Relaxed structures: Pb3ZrTi2O9

In Pb3ZrTi2O9, every Zr atom was replaced by Sn or Hf. Each began in the structure of Pb3ZrTi2O9, and the atoms and the lattice relaxed within its symmetry.

Pb3ZrTi2O9 (P4mm), relaxed in PBEsol (GPAW):
{"group": "P4mm", "cell": {"a": 3.951, "c": 12.597}, "sites": [["O", "1b", 0.5, 0.5, 0.0035], ["O", "1b", 0.5, 0.5, 0.3266], ["O", "1b", 0.5, 0.5, 0.6828], ["O", "2c", 0, 0.5, 0.1625], ["O", "2c", 0, 0.5, 0.4871], ["O", "2c", 0, 0.5, 0.8401], ["Pb", "1a", 0, 0, 0.0401], ["Pb", "1a", 0, 0, 0.3618], ["Pb", "1a", 0, 0, 0.7206], ["Ti", "1b", 0.5, 0.5, 0.186], ["Ti", "1b", 0.5, 0.5, 0.862], ["Zr", "1b", 0.5, 0.5, 0.5274]]}

Pb3SnTi2O9 (P4mm), relaxed in PBEsol (GPAW):
{"group": "P4mm", "cell": {"a": 3.944, "c": 12.398}, "sites": [["O", "1b", 0.5, 0.5, 0.006], ["O", "1b", 0.5, 0.5, 0.3316], ["O", "1b", 0.5, 0.5, 0.6825], ["O", "2c", 0, 0.5, 0.1651], ["O", "2c", 0, 0.5, 0.4868], ["O", "2c", 0, 0.5, 0.8418], ["Pb", "1a", 0, 0, 0.0373], ["Pb", "1a", 0, 0, 0.3592], ["Pb", "1a", 0, 0, 0.7161], ["Sn", "1b", 0.5, 0.5, 0.5225], ["Ti", "1b", 0.5, 0.5, 0.1868], ["Ti", "1b", 0.5, 0.5, 0.861]]}

Pb3HfTi2O9 (P4mm), relaxed in PBEsol (GPAW) (doubtful):
{"group": "P4mm", "cell": {"a": 3.962, "c": 12.451}, "sites": [["Hf", "1b", 0.5, 0.5, 0.5248], ["O", "1b", 0.5, 0.5, 0.0047], ["O", "1b", 0.5, 0.5, 0.3286], ["O", "1b", 0.5, 0.5, 0.6831], ["O", "2c", 0, 0.5, 0.1637], ["O", "2c", 0, 0.5, 0.4876], ["O", "2c", 0, 0.5, 0.8406], ["Pb", "1a", 0, 0, 0.039], ["Pb", "1a", 0, 0, 0.3606], ["Pb", "1a", 0, 0, 0.7189], ["Ti", "1b", 0.5, 0.5, 0.1858], ["Ti", "1b", 0.5, 0.5, 0.8609]]}
